Relaxed structures: GaAlB2N4

In GaAlB2N4, every Ga atom was replaced by Sc, Y or In. Each began in the structure of GaAlB2N4, and the atoms and the lattice relaxed within its symmetry.

InAlB2N4 (R3m), unstable to distortion according to a learned potential, relaxed in PBEsol (VASP):
{"group": "R3m", "cell": {"a": 2.946, "c": 29.489}, "sites": [["Al", "3a", 0, 0, 0.2593], ["B", "3a", 0, 0, 0.0071], ["B", "3a", 0, 0, 0.7432], ["In", "3a", 0, 0, 0.4974], ["N", "3a", 0, 0, 0.0583], ["N", "3a", 0, 0, 0.3228], ["N", "3a", 0, 0, 0.5688], ["N", "3a", 0, 0, 0.7931]]}

ScAlB2N4 (R3m), held on the lattice of GaAlB2N4, relaxed in PBEsol (VASP):
{"group": "R3m", "cell": {"a": 2.865, "c": 28.22}, "sites": [["Al", "3a", 0, 0, 0.2588], ["B", "3a", 0, 0, 0.0062], ["B", "3a", 0, 0, 0.7428], ["N", "3a", 0, 0, 0.0591], ["N", "3a", 0, 0, 0.3234], ["N", "3a", 0, 0, 0.5679], ["N", "3a", 0, 0, 0.7951], ["Sc", "3a", 0, 0, 0.4967]]}
